Relaxed structures: SiO2

In SiO2, one Si atom in 12 (site 2 of 2) was replaced by Ag or Sb. All runs used one cell of 36 atoms, in which the atoms and the lattice relaxed.

SiO2 (Cc), relaxed in r2SCAN+D3(BJ):
{"group": "Cc", "cell": {"a": 5.031, "b": 8.463, "c": 8.172, "beta": 92.67}, "sites": [["O", "4a", 0.0363, 0.1719, 0.1872], ["O", "4a", 0.0654, 0.0703, 0.4914], ["O", "4a", 0.1966, 0.2186, 0.8914], ["O", "4a", 0.1989, 0.3604, 0.4283], ["Si", "4a", 0.0003, 0.1161, 0.0003], ["Si", "4a", 0.4969, 0.28, 0.8742]]}

SiO2 (Cc), relaxed in HISS:
{"group": "Cc", "cell": {"a": 5.104, "b": 8.765, "c": 8.376, "beta": 91.14}, "sites": [["O", "4a", 0.0256, 0.1697, 0.1871], ["O", "4a", 0.0474, 0.0404, 0.4689], ["O", "4a", 0.2114, 0.238, 0.9081], ["O", "4a", 0.2121, 0.3191, 0.4344], ["Si", "4a", 0.4983, 0.3029, 0.8745], ["Si", "4a", 0.4996, 0.3623, 0.4998]]}

Ag substituting for Si (site 2 of 2) in SiO2 (Cc), 1 in 12, spin-polarized, relaxed in HSE06:
36
Lattice="-0.0012 8.7919 -0.1625 -7.6265 -4.3955 0.0568 2.3281 -4.5528 8.5289" pbc="T T T"
Si -2.51 5.556 0.107
O -4.439 1.865 1.271
O -0.079 1.645 1.359
O -2.549 5.465 1.709
Si -0.225 1.701 2.951
O 0.511 6.424 2.966
Ag -5.166 1.457 3.074
O -1.708 2.236 3.309
Si -2.741 -2.877 3.399
O 0.032 0.248 3.585
O 0.864 2.726 3.563
O -4.279 -2.478 3.65
O -1.831 -1.588 3.752
Si -0.272 -1.26 4.039
O -4.183 3.031 4.013
Si -2.583 3.116 4.333
O -2.283 -4.09 4.37
Si -5.355 -1.537 4.398
O -4.87 0.018 4.402
O 0.107 -1.396 5.592
O -2.22 2.629 5.822
O -5.508 -1.969 5.938
Si -0.103 -1.771 7.139
O -1.597 -2.372 7.31
Si -5.3 -1.881 7.536
Si -2.583 -6.23 7.551
O 0.966 -2.888 7.58
O -4.107 -6.701 7.741
O -4.099 -2.864 7.965
O 0.122 -0.459 8.042
O -4.934 -0.382 7.991
O -1.613 1.503 8.101
O -2.359 -4.78 8.22
O 0.966 2.041 8.194
Si -2.563 -3.187 8.317
Si -5.267 -7.615 8.373

Sb substituting for Si (site 2 of 2) in SiO2 (Cc), 1 in 12, spin-polarized, relaxed in HSE06:
36
Lattice="-0.1403 8.9628 -0.0455 -7.5664 -4.3591 -0.0274 2.429 -4.5619 8.306" pbc="T T T"
Si -2.631 5.688 0.068
O -4.647 1.737 1.418
O -0.034 1.421 1.51
O -2.45 5.597 1.664
O -6.701 -5.898 2.873
Si -0.244 1.848 3.042
Si -2.622 -2.87 3.207
Sb -5.423 1.706 3.16
O -1.66 2.596 3.19
O -4.172 -2.443 3.308
O 0.946 2.85 3.497
O -1.698 -1.611 3.605
O -4.539 0.086 3.917
O -4.2 2.945 3.924
Si -0.234 -1.057 3.992
O -0.251 0.552 4.003
Si -5.129 -1.415 4.099
O -2.318 -4.079 4.231
Si -2.658 3.281 4.256
O 0.197 -1.599 5.455
O -5.159 -1.806 5.656
O -2.276 2.785 5.739
Si -0.097 -1.771 7.034
O -1.584 -2.363 7.222
Si -2.52 -6.228 7.347
Si -5.227 -1.736 7.258
O -4.036 -6.729 7.532
O 0.968 -2.823 7.628
O 0.015 -0.346 7.767
O -5.016 -0.224 7.762
O 0.89 2.129 7.763
O -4.103 -2.724 7.862
O -2.404 -4.756 7.986
O -1.67 1.7 8.036
Si -5.173 -7.654 8.19
Si -2.589 -3.171 8.188

Sb substituting for Si (site 2 of 2) in SiO2 (Cc), 1 in 12, spin-polarized, relaxed in PBEsol:
36
Lattice="-0.1243 8.9053 -0.0631 -7.5445 -4.3442 0.0033 2.3879 -4.5454 8.2922" pbc="T T T"
Si -2.595 5.617 0.073
O -4.536 1.766 1.412
O -0.033 1.406 1.508
O -2.43 5.512 1.679
O 0.798 -1.526 2.822
Si -0.272 1.862 3.034
Sb -5.415 1.697 3.133
O -1.716 2.584 3.147
Si -2.654 -2.841 3.221
O -4.217 -2.415 3.272
O 0.891 2.909 3.493
O -1.758 -1.547 3.605
O -4.251 2.992 3.942
Si -0.26 -1.041 3.966
O -4.548 0.114 4.043
O -0.246 0.577 4.026
Si -5.15 -1.402 4.133
O -2.338 -4.022 4.291
Si -2.684 3.271 4.253
O 0.212 -1.639 5.405
O -5.169 -1.89 5.671
O -2.266 2.725 5.718
Si -0.1 -1.808 6.992
O -1.621 -2.344 7.166
Si -5.215 -1.784 7.282
Si -2.528 -6.232 7.351
O -4.075 -6.662 7.538
O 0.921 -2.916 7.584
O 0.084 -0.391 7.743
O -4.92 -0.27 7.764
O 0.855 2.138 7.782
O -4.119 -2.813 7.891
O -2.326 -4.772 8.017
O -1.704 1.578 8.009
Si -5.173 -7.649 8.198
Si -2.567 -3.182 8.182

Sb substituting for Si (site 2 of 2) in SiO2 (Cc), 1 in 12, spin-polarized, relaxed in r2SCAN:
36
Lattice="-0.1422 8.8739 -0.0456 -7.4937 -4.313 -0.0058 2.385 -4.5183 8.226" pbc="T T T"
Si -2.604 5.58 0.075
O -4.55 1.778 1.415
O -0.041 1.414 1.502
O -2.398 5.51 1.671
O -6.661 -5.775 2.805
Si -0.267 1.883 3.019
Sb -5.396 1.727 3.136
O -1.699 2.611 3.14
Si -2.613 -2.807 3.183
O -4.17 -2.385 3.225
O 0.903 2.917 3.464
O -1.723 -1.515 3.554
Si -0.243 -0.999 3.937
O -4.218 2.996 3.939
O -4.484 0.14 3.96
O -0.242 0.61 4.014
Si -5.089 -1.365 4.077
Si -2.661 3.292 4.244
O -2.306 -3.976 4.256
O 0.205 -1.614 5.368
O -5.095 -1.833 5.613
O -2.24 2.757 5.703
Si -0.114 -1.812 6.942
O -1.625 -2.358 7.105
Si -5.191 -1.767 7.216
Si -2.509 -6.204 7.304
O -4.05 -6.647 7.447
O 0.905 -2.917 7.526
O 0.051 -0.409 7.708
O -4.918 -0.268 7.736
O 0.823 2.109 7.668
O -4.114 -2.803 7.834
O -2.334 -4.759 7.996
O -1.716 1.57 7.975
Si -5.142 -7.615 8.126
Si -2.57 -3.17 8.131

Sb substituting for Si (site 2 of 2) in SiO2 (Cc), 1 in 12, spin-polarized, relaxed in r2SCAN+D3(BJ):
36
Lattice="-0.1456 8.7757 -0.0469 -7.4257 -4.2612 0.0177 2.3419 -4.4715 8.1444" pbc="T T T"
Si -2.577 5.47 0.075
O -4.494 1.802 1.422
O -0.058 1.408 1.49
O -2.349 5.445 1.667
O -6.628 -5.666 2.761
Si -0.288 1.911 2.995
O -4.165 -2.325 3.148
Sb -5.37 1.748 3.129
O -1.728 2.62 3.102
Si -2.604 -2.734 3.151
O 0.867 2.968 3.421
O -1.749 -1.414 3.504
Si -0.256 -0.944 3.889
O -4.226 3.036 3.948
Si -5.051 -1.315 4.047
O -4.436 0.188 3.98
O -0.228 0.66 4.018
Si -2.661 3.304 4.23
O -2.29 -3.868 4.259
O 0.193 -1.618 5.293
O -5.036 -1.841 5.562
O -2.214 2.747 5.672
Si -0.134 -1.852 6.859
O -1.655 -2.368 7.015
Si -5.159 -1.793 7.162
Si -2.5 -6.17 7.263
O -4.052 -6.579 7.368
O 0.858 -2.993 7.416
O 0.766 2.065 7.552
O 0.072 -0.476 7.662
O -4.845 -0.315 7.713
O -4.122 -2.866 7.786
O -1.749 1.452 7.897
O -2.289 -4.759 8.015
Si -5.115 -7.568 8.065
Si -2.563 -3.171 8.082

Sb substituting for Si (site 2 of 2) in SiO2 (Cc), 1 in 12, spin-polarized, relaxed in HISS:
36
Lattice="-0.1891 8.9944 -0.0244 -7.5612 -4.3335 -0.0668 2.4913 -4.5708 8.2724" pbc="T T T"
Si -2.737 5.711 0.04
O -4.767 1.751 1.394
O 0.014 1.482 1.507
O -2.44 5.738 1.614
O -6.58 -5.872 2.918
Si -0.157 1.873 3.046
Si -2.526 -2.83 3.156
Sb -5.376 1.763 3.18
O -1.551 2.631 3.236
O -4.066 -2.421 3.317
O -6.511 -1.488 3.419
O -1.593 -1.593 3.569
O -4.438 0.122 3.733
O -4.099 2.976 3.848
Si -5.024 -1.351 4.027
Si -0.156 -1.033 4.01
O -0.164 0.567 3.978
O -2.199 -4.065 4.126
Si -2.585 3.341 4.232
O 0.192 -1.54 5.499
O -5.052 -1.614 5.6
O -2.272 2.908 5.742
Si -0.142 -1.784 7.053
O -1.565 -2.513 7.175
Si -5.262 -1.7 7.18
Si -2.533 -6.23 7.298
O -3.988 -6.895 7.369
O 0.877 1.967 7.536
O 0.992 -2.737 7.668
O -4.11 -2.625 7.802
O -0.211 -0.383 7.822
O -5.25 -0.229 7.812
O -2.608 -4.782 7.983
O -1.674 1.816 8.031
Si -2.648 -3.186 8.148
Si 2.388 -3.322 8.202
